Tetragonal CaMnF4 from first principles

The starting structure is Materials Project mp-1398106.

Method
VASP relaxed the atoms and the lattice in PBE+U, with PBE PAW potentials (F, Ca_pv, Mn_pv), a 520 eV cutoff, Gaussian smearing of 0.05 eV, U = 3.9 eV on Mn d and 6×6×6 k-points along the computed cell's own vectors. r2SCAN was run once at that geometry, with no U, from the same starting spins. The spins are collinear and spin–orbit coupling is left out, so no moment has an orbital part. An atom's moment is the part within a sphere round it, so the atoms' moments needn't add up to the cell's. In a test, such moments on V to Ni lay typically 0.2 to 0.4 μB from measured ordered moments. In a test, a search of spin orders like the one below ended with antiparallel spins for three in four known antiferromagnets, and with parallel ones for seven in eight ferromagnets.

Computing times, on virtual CPUs of a shared Intel Xeon server
Method | k-points | Work | Runs | Total CPU time
PBE+U (VASP) | 6×6×6 | 1 cell of 12 atoms, relaxed | 7 | 2.3 h
r2SCAN (VASP) | 6×6×6 | 1 cell of 12 atoms, fixed geometry | 1 | 90 min
A total includes any relaxation, mostly from another method's geometry, and further runs for band edges, spin states, other properties or references, whose cells and meshes can differ.

The PBE+U formation energy is against the pure elements, each relaxed by the same method but with no U on Mn. It includes the fitted corrections of Wang et al. (2021) that the Materials Project uses: −0.462 eV for each F and −1.668 eV for each Mn. In a test on known compounds, such values lay typically 0.05 eV per atom from measured enthalpies, and over 0.18 in one case of ten. It doesn't show whether the crystal is stable against other compounds.

Structure
The crystal is tetragonal (I4/mcm). Its 12-atom cell in fractional coordinates:
a, b, c = 6.624, 6.624, 6.624 Å; α, β, γ = 131.65°, 131.65°, 70.78°
F 0.9068 0.4068 0.0658
F 0.659 0.159 0.0658
F 0.0932 0.5932 0.9342
F 0.5932 0.659 0.5
F 0.341 0.841 0.9342
F 0.841 0.9068 0.5
F 0.4068 0.341 0.5
F 0.159 0.0932 0.5
Ca 0.75 0.75 0
Ca 0.25 0.25 0
Mn 0 0.5 0.5
Mn 0.5 0 0.5

Spin moments in μB, in the same order of atoms:
PBE+U: 0.01 0.01 0.01 −0.01 0.01 −0.01 −0.01 −0.01 0.00 0.00 4.69 −4.69
r2SCAN: 0.01 0.01 0.01 −0.01 0.01 −0.01 −0.01 −0.01 0.00 0.00 4.64 −4.64

Results
Property | Method and value
Net spin moment of the 12-atom cell | PBE+U gives 0.00 μB, r2SCAN gives 0.00 μB
Formation energy | PBE+U gives −3.584 eV/atom
Volume | PBE+U gives 13.25 Å³ per atom

In PBE+U the state given has antiparallel spins that cancel, and a gap at the computed k-points. Its spins started with sizes of 5 μB on Mn. The crystal was first relaxed from a start with parallel spins, and two other patterns of signs were then tried at that geometry. The lower lay 3 meV per atom of Mn below the first state, so it was relaxed in its turn and is the one given. The first had parallel spins, with a net moment of 10.00 μB for this cell. So small a difference leaves the true order open. The relaxation kept the symmetry of the atoms and their starting spins. Any distortions of under 0.02 Å were then averaged out.